Computed properties of Al5BN5P (Cm)

This crystal was derived from Ga5BN5P (Cm; itself made from GaN by substitution) by replacing Ga by Al.

Method
We optimised the atoms and lattice with plane-wave r2SCAN in VASP, keeping the symmetry. We then ran the hybrid HSE06 (VASP) on the result. For comparison we relaxed it with PBEsol (VASP).

Computing times, on virtual CPUs of a shared Intel Xeon server
Method | k-points | One run
r2SCAN (VASP) | 8×5×8 | 4.7 min on 2 CPUs
PBEsol (VASP) | 8×5×8 | 3.2 min on 1 CPU
HSE06 (VASP) | 4×3×4 | 6.2 min on 12 CPUs
One run is the wall time to compute the 12-atom cell from scratch, at fixed geometry with those k-points, plus any analysis of its bands, orbitals and charges, which differs between methods.

A machine-learned potential finds that this structure, once disturbed, distorts and gains at least 59 meV per atom. The formation energy's elemental references include orthorhombic P.

Structure
data_Al5BN5P
_symmetry_space_group_name_H-M 'Cm'
_symmetry_Int_Tables_number 8
_cell_length_a 16.67
_cell_length_b 3.169
_cell_length_c 4.962
_cell_angle_alpha 90
_cell_angle_beta 91.8
_cell_angle_gamma 90
loop_
_atom_site_label
_atom_site_fract_x
_atom_site_fract_y
_atom_site_fract_z
B1 0.1148 0 0.4852
N1 0.453 0 0.1119
N2 0.8953 0 0.607
N3 0.2015 0 0.6071
N4 0.1036 0 0.1677
N5 0.5652 0 0.6165
P1 0.781 0 0.1131
Al1 0.4513 0 0.4939
Al2 0.9076 0 0.9805
Al3 0.7706 0 0.5738
Al4 0.1982 0 0.982
Al5 0.558 0 0.0112

Properties
Property | r2SCAN | HSE06 | PBEsol
Band gap (eV) | 1.23 | 1.75 | 0.62
Formation energy (eV/atom) | −1.078 | n/a | −0.967
Volume per atom (Å³) | 10.92 | n/a | 10.94
Harmonic-mean electron mass (m_e) | 0.324 | n/a | n/a

In r2SCAN the gap is nearly direct; the valence edge is mainly P p; the conduction edge is mainly N s and Al s.

Stability
At 0 K, the machine-learned potential PET-MAD-S 1.6 finds it unstable, with imaginary vibration at the zone centre (down to 322i cm⁻¹).